Relaxed structures: AgHF2

Films of AgHF2 with (11-20) faces were cut to different thicknesses. Each has the bulk's composition, and bare surfaces. The in-plane lattice was held at the bulk's, and all atoms relaxed.

The (11-20) surface of AgHF2 (R-3m), 5.5 Å film, relaxed in PBEsol (Quantum ESPRESSO):
12
Lattice="6.3388 0.0237 0 -2.0136 4.7288 0 0 0 16.6913" pbc="T T F"
F -0.002 1.807 6.576
H -1.007 2.364 6.561
Ag 2.163 2.376 6.576
F 4.327 2.946 6.576
Ag 0 0 8.346
H 3.169 0.012 8.346
F 2.25 0.683 8.346
F 2.075 4.07 8.346
F -0.002 1.807 10.115
H -1.007 2.364 10.13
Ag 2.163 2.376 10.116
F 4.327 2.946 10.115
